Relaxed structures: Fe6PtNi

One point defect at a time was put into Fe6PtNi: Fe vacancy (next to 8 Fe); Fe vacancy (next to 10 Fe and 4 Pt). The perfect cell has 32 atoms. Its lattice was held, and the atoms relaxed.

Fe6PtNi (P4/mmm), spin-polarized, relaxed in PBE (Quantum ESPRESSO):
{"group": "P4/mmm", "cell": {"a": 4.036, "c": 6.13}, "sites": [["Fe", "1c", 0.5, 0.5, 0], ["Fe", "1d", 0.5, 0.5, 0.5], ["Fe", "4i", 0, 0.5, 0.239], ["Ni", "1a", 0, 0, 0], ["Pt", "1b", 0, 0, 0.5]]}

A neutral Fe vacancy (next to 8 Fe) in Fe6PtNi (P4/mmm), 32-atom cell, spin-polarized, relaxed in PBE (Quantum ESPRESSO):
{"group": "I4/mmm", "cell": {"a": 8.071, "c": 12.259}, "sites": [["Fe", "2a", 0, 0, 0], ["Fe", "4c", 0, 0.5, 0], ["Fe", "4d", 0, 0.5, 0.25], ["Fe", "4e", 0, 0, 0.2469], ["Fe", "16n", 0, 0.2419, 0.3849], ["Fe", "16n", 0, 0.2514, 0.12], ["Ni", "8h", 0.2467, 0.2467, 0], ["Pt", "8f", 0.25, 0.25, 0.25]]}

A neutral Fe vacancy (next to 10 Fe and 4 Pt) in Fe6PtNi (P4/mmm), 32-atom cell, spin-polarized, relaxed in PBE (Quantum ESPRESSO):
{"group": "I4/mmm", "cell": {"a": 8.071, "c": 12.259}, "sites": [["Fe", "2a", 0, 0, 0], ["Fe", "4c", 0, 0.5, 0], ["Fe", "4d", 0, 0.5, 0.25], ["Fe", "4e", 0, 0, 0.2468], ["Fe", "16n", 0, 0.2445, 0.3713], ["Fe", "16n", 0, 0.2512, 0.1308], ["Ni", "8f", 0.25, 0.25, 0.25], ["Pt", "8h", 0.2499, 0.2499, 0]]}
